Relaxed structures: VSiO2

In VSiO2, every Si atom was replaced by Sn or Pb. Each began in the structure of VSiO2, and the atoms and the lattice relaxed within its symmetry.

VSnO2 (R-3m), spin-polarized, relaxed in r2SCAN (VASP):
{"group": "R-3m", "cell": {"a": 3.071, "c": 19.94}, "sites": [["O", "6c", 0, 0, 0.1157], ["Sn", "3a", 0, 0, 0], ["V", "3b", 0, 0, 0.5]]}

VPbO2 (R-3m), spin-polarized, relaxed in r2SCAN (VASP):
{"group": "R-3m", "cell": {"a": 3.117, "c": 20.711}, "sites": [["O", "6c", 0, 0, 0.1192], ["Pb", "3a", 0, 0, 0], ["V", "3b", 0, 0, 0.5]]}
